Relaxed structures: Nb5Cu4Si4

The amount of Au in Nb5Cu4Si4 was varied, by putting it in place of one Cu atom in cells of 26 and 13 atoms. In each cell the atoms and the lattice relaxed.

Nb5Cu4Si4 (I4/m), relaxed in r2SCAN+SOC:
{"group": "I4/m", "cell": {"a": 10.177, "c": 3.593}, "sites": [["Cu", "8h", 0.081, 0.3965, 0.5], ["Nb", "2a", 0, 0, 0], ["Nb", "8h", 0.1296, 0.8042, 0.5], ["Si", "8h", 0.0586, 0.2536, 0]]}

Au substituting for Cu in Nb5Cu4Si4 (I4/m), 12.5% Au, relaxed in r2SCAN:
26
Lattice="-0.0006 0.0004 -7.2302 -5.1102 -5.116 -1.8077 -5.1221 5.1282 1.8068" pbc="T T T"
Nb -3.795 -3.12 -7.235
Cu -5.986 -1.088 -7.232
Si -2.545 -0.654 -7.231
Nb -5.115 -5.103 -5.419
Si -5.705 -2.513 -5.417
Nb -8.212 -1.306 -5.422
Cu -4.029 -0.881 -5.396
Cu -6.211 0.858 -5.389
Nb -1.975 1.327 -5.399
Si -4.531 2.588 -5.367
Nb -3.786 -3.11 -3.609
Cu -5.951 -1.051 -3.615
Si -2.586 -0.588 -3.615
Si -7.656 0.613 -3.614
Cu -4.285 1.06 -3.617
Nb -6.445 3.124 -3.602
Si -4.528 2.583 -1.863
Nb -5.111 -5.101 -1.812
Si -5.726 -2.522 -1.815
Nb -8.229 -1.289 -1.811
Cu -4.039 -0.885 -1.835
Cu -6.208 0.848 -1.841
Nb -1.98 1.328 -1.83
Si -7.643 0.612 -0.001
Au -4.284 1.054 0.001
Nb -6.456 3.135 -0.016

Au substituting for Cu in Nb5Cu4Si4 (I4/m), 12.5% Au, relaxed in PBEsol:
26
Lattice="-0.0006 0.0002 -7.1915 -5.0841 -5.0905 -1.7981 -5.0966 5.1034 1.7973" pbc="T T T"
Nb -3.778 -3.103 -7.197
Cu -5.954 -1.081 -7.194
Si -2.527 -0.653 -7.192
Nb -5.089 -5.078 -5.39
Si -5.678 -2.506 -5.388
Nb -8.168 -1.295 -5.393
Cu -4.01 -0.876 -5.368
Cu -6.178 0.855 -5.36
Nb -1.967 1.317 -5.37
Si -4.507 2.581 -5.337
Nb -3.769 -3.094 -3.59
Cu -5.922 -1.045 -3.595
Si -2.568 -0.588 -3.596
Si -7.623 0.612 -3.595
Cu -4.262 1.053 -3.597
Nb -6.412 3.108 -3.582
Si -4.503 2.576 -1.855
Nb -5.084 -5.075 -1.803
Si -5.699 -2.515 -1.805
Nb -8.188 -1.282 -1.801
Cu -4.018 -0.88 -1.824
Cu -6.176 0.844 -1.831
Nb -1.972 1.317 -1.821
Si -7.608 0.612 -0.001
Au -4.262 1.052 0.002
Nb -6.419 3.119 -0.016

Au substituting for Cu in Nb5Cu4Si4 (I4/m), 12.5% Au, relaxed in HSE06:
26
Lattice="-0.0004 0.0002 -7.2267 -5.1091 -5.1142 -1.8068 -5.1183 5.1236 1.8062" pbc="T T T"
Nb -3.798 -3.126 -7.232
Cu -5.985 -1.087 -7.228
Si -2.534 -0.657 -7.228
Nb -5.113 -5.102 -5.416
Si -5.707 -2.529 -5.414
Nb -8.216 -1.307 -5.419
Cu -4.027 -0.887 -5.394
Cu -6.21 0.865 -5.39
Nb -1.968 1.321 -5.396
Si -4.521 2.598 -5.369
Nb -3.79 -3.116 -3.606
Cu -5.963 -1.059 -3.613
Si -2.569 -0.598 -3.614
Si -7.665 0.617 -3.612
Cu -4.27 1.065 -3.615
Nb -6.434 3.127 -3.603
Si -4.519 2.593 -1.857
Nb -5.111 -5.1 -1.813
Si -5.731 -2.538 -1.813
Nb -8.232 -1.287 -1.81
Cu -4.037 -0.891 -1.834
Cu -6.207 0.855 -1.836
Nb -1.974 1.32 -1.829
Si -7.656 0.613 -0.001
Au -4.269 1.06 0.002
Nb -6.448 3.134 -0.015

Au substituting for Cu in Nb5Cu4Si4 (I4/m), 25% Au, relaxed in r2SCAN:
13
Lattice="0 0 -3.6301 5.1354 5.1372 1.815 5.1667 -5.1686 1.815" pbc="T T T"
Nb 5.161 -5.137 -1.815
Si 4.554 -2.548 -1.815
Nb 2.032 -1.31 -1.815
Cu 4.005 0.86 -1.815
Nb 6.486 -3.163 0
Cu 4.27 -1.107 0
Si 7.753 -0.676 0
Si 2.585 0.598 0
Au 5.992 1.024 0
Nb 3.804 3.132 0
Cu 6.274 -0.966 1.815
Nb 8.342 1.304 1.815
Si 5.722 2.632 1.815

Au substituting for Cu in Nb5Cu4Si4 (I4/m), 25% Au, relaxed in PBEsol:
13
Lattice="0 0 -3.6108 5.1066 5.1109 1.8054 5.1393 -5.1437 1.8054" pbc="T T T"
Nb 5.134 -5.112 -1.805
Si 4.526 -2.542 -1.805
Nb 2.023 -1.302 -1.805
Cu 3.986 0.853 -1.805
Nb 6.449 -3.148 0
Cu 4.249 -1.101 0
Si 7.714 -0.677 0
Si 2.567 0.597 0
Au 5.961 1.022 0
Nb 3.785 3.113 0
Cu 6.236 -0.96 1.805
Nb 8.292 1.291 1.805
Si 5.692 2.625 1.805

Au substituting for Cu in Nb5Cu4Si4 (I4/m), 25% Au, relaxed in r2SCAN+SOC:
13
Lattice="0 0 -3.6296 5.1357 5.1363 1.8148 5.163 -5.1637 1.8148" pbc="T T T"
Nb 5.157 -5.134 -1.815
Si 4.551 -2.545 -1.815
Nb 2.031 -1.31 -1.815
Cu 4.006 0.857 -1.815
Nb 6.483 -3.159 0
Cu 4.272 -1.103 0
Si 7.748 -0.671 0
Si 2.584 0.597 0
Au 5.993 1.031 0
Nb 3.803 3.13 0
Cu 6.268 -0.959 1.815
Nb 8.339 1.308 1.815
Si 5.721 2.63 1.815

Au substituting for Cu in Nb5Cu4Si4 (I4/m), 25% Au, relaxed in HSE06:
13
Lattice="0 0 -3.6263 5.1333 5.1368 1.8131 5.1578 -5.1614 1.8131" pbc="T T T"
Nb 5.151 -5.132 -1.813
Si 4.542 -2.56 -1.813
Nb 2.021 -1.306 -1.813
Cu 4.006 0.865 -1.813
Nb 6.472 -3.164 0
Cu 4.263 -1.103 0
Si 7.753 -0.675 0
Si 2.568 0.604 0
Au 6.001 1.04 0
Nb 3.807 3.135 0
Cu 6.259 -0.959 1.813
Nb 8.337 1.302 1.813
Si 5.724 2.645 1.813
